Relaxed structures: Ba3Ti2SnO9

In Ba3Ti2SnO9, every Ti atom was replaced by Zr or Hf. Each began in the structure of Ba3Ti2SnO9, and the atoms and the lattice relaxed within its symmetry.

Ba3Ti2SnO9 (P-3m1), relaxed in r2SCAN:
{"group": "P-3m1", "cell": {"a": 5.712, "c": 6.998}, "sites": [["Ba", "1a", 0, 0, 0], ["Ba", "2d", "1/3", "2/3", 0.6697], ["O", "3e", 0, 0.5, 0], ["O", "6i", 0.1706, 0.3412, 0.3277], ["Sn", "1b", 0, 0, 0.5], ["Ti", "2d", "1/3", "2/3", 0.1637]]}

Ba3Zr2SnO9 (P-3m1), relaxed in r2SCAN:
{"group": "P-3m1", "cell": {"a": 5.909, "c": 7.238}, "sites": [["Ba", "1a", 0, 0, 0], ["Ba", "2d", "1/3", "2/3", 0.6659], ["O", "3e", 0, 0.5, 0], ["O", "6i", 0.1654, 0.3307, 0.3349], ["Sn", "1b", 0, 0, 0.5], ["Zr", "2d", "1/3", "2/3", 0.1688]]}

Ba3Hf2SnO9 (P-3m1), relaxed in r2SCAN:
{"group": "P-3m1", "cell": {"a": 5.884, "c": 7.206}, "sites": [["Ba", "1a", 0, 0, 0], ["Ba", "2d", "1/3", "2/3", 0.6655], ["Hf", "2d", "1/3", "2/3", 0.1677], ["O", "3e", 0, 0.5, 0], ["O", "6i", 0.1661, 0.3321, 0.334], ["Sn", "1b", 0, 0, 0.5]]}

Ba3Hf2SnO9 (P-3m1), relaxed in PBEsol:
{"group": "P-3m1", "cell": {"a": 5.86, "c": 7.177}, "sites": [["Ba", "1a", 0, 0, 0], ["Ba", "2d", "1/3", "2/3", 0.6656], ["Hf", "2d", "1/3", "2/3", 0.1675], ["O", "3e", 0, 0.5, 0], ["O", "6i", 0.1664, 0.3327, 0.3335], ["Sn", "1b", 0, 0, 0.5]]}

Ba3Hf2SnO9 (P-3m1), held on the lattice of Ba3Ti2SnO9, relaxed in r2SCAN:
{"group": "P-3m1", "cell": {"a": 5.712, "c": 6.998}, "sites": [["Ba", "1a", 0, 0, 0], ["Ba", "2d", "1/3", "2/3", 0.6665], ["Hf", "2d", "1/3", "2/3", 0.1686], ["O", "3e", 0, 0.5, 0], ["O", "6i", 0.1657, 0.3314, 0.3344], ["Sn", "1b", 0, 0, 0.5]]}

Ba3Hf2SnO9 (P-3m1), held on the lattice of Ba3Ti2SnO9, relaxed in PBEsol:
{"group": "P-3m1", "cell": {"a": 5.684, "c": 6.964}, "sites": [["Ba", "1a", 0, 0, 0], ["Ba", "2d", "1/3", "2/3", 0.6666], ["Hf", "2d", "1/3", "2/3", 0.1684], ["O", "3e", 0, 0.5, 0], ["O", "6i", 0.1659, 0.3319, 0.334], ["Sn", "1b", 0, 0, 0.5]]}
